Relaxed structures: HfZrTiS6

Sheets with different numbers of (0001) layers were taken from layered HfZrTiS6, stacked as in the bulk. Each sheet stands free in vacuum, and its atoms and in-plane lattice relaxed.

HfZrTiS6 (R3), relaxed in r2SCAN+D3(BJ) (VASP):
{"group": "R3", "cell": {"a": 6.184, "c": 17.374}, "sites": [["Hf", "3a", 0, 0, 0.6668], ["S", "9b", 0.0134, 0.3437, 0.7487], ["S", "9b", 0.0138, 0.6705, 0.5846], ["Ti", "3a", 0, 0, 0], ["Zr", "3a", 0, 0, 0.3332]]}

A sheet of HfZrTiS6 (R3), 1 layer, relaxed in r2SCAN+D3(BJ) (VASP):
9
Lattice="6.1948 0 0 -3.0974 5.3649 0 0 0 15.8914" pbc="T T F"
S -0.979 1.734 6.52
S 2.086 3.65 6.52
S -1.106 5.346 6.52
Ti 0 0 7.946
Zr 3.097 1.788 7.946
Hf 0 3.577 7.946
S 0.979 1.734 9.371
S -2.086 3.65 9.371
S 1.106 5.346 9.371

A sheet of HfZrTiS6 (R3), 1 layer, relaxed in PBE+D3(BJ) (GPAW):
9
Lattice="6.1519 0 0 -3.076 5.3277 0 0 0 15.8914" pbc="T T F"
S -0.979 1.717 6.498
S 2.079 3.622 6.498
S -1.1 5.317 6.498
Ti 0 0 7.946
Zr 3.076 1.776 7.946
Hf 0 3.552 7.946
S 0.979 1.717 9.393
S -2.079 3.622 9.393
S 1.1 5.317 9.393

A sheet of HfZrTiS6 (R3), 2 layers, relaxed in r2SCAN+D3(BJ) (VASP):
18
Lattice="6.1889 0 0 -3.0945 5.3598 0 0 0 21.5553" pbc="T T F"
S -0.976 1.728 6.441
S 2.086 3.651 6.441
S -1.11 5.341 6.441
Ti 0 0 7.894
Zr 3.094 1.787 7.853
Hf 0 3.573 7.855
S 0.981 1.737 9.293
S -2.081 3.642 9.293
S 1.1 5.341 9.293
S 2.083 0.068 12.263
S 5.089 1.77 12.263
S 2.112 3.522 12.263
Hf 0 0 13.698
Ti 3.094 1.787 13.661
Zr 0 3.573 13.705
S 4.104 0.078 15.115
S 1.11 1.766 15.115
S 4.069 3.515 15.115

A sheet of HfZrTiS6 (R3), 2 layers, relaxed in PBE+D3(BJ) (GPAW):
18
Lattice="6.1417 0 0 -3.0709 5.3189 0 0 0 21.5553" pbc="T T F"
S -0.973 1.706 6.483
S 2.08 3.623 6.483
S -1.107 5.308 6.483
Zr 3.071 1.773 7.911
Hf 0 3.546 7.913
Ti 0 0 7.976
S 0.982 1.721 9.379
S -2.071 3.608 9.379
S 1.089 5.309 9.379
S 2.073 0.061 12.177
S 5.052 1.764 12.177
S 2.087 3.493 12.177
Hf 0 0 13.641
Ti 3.071 1.773 13.579
Zr 0 3.546 13.647
S 4.063 0.078 15.072
S 1.107 1.761 15.072
S 4.043 3.48 15.072
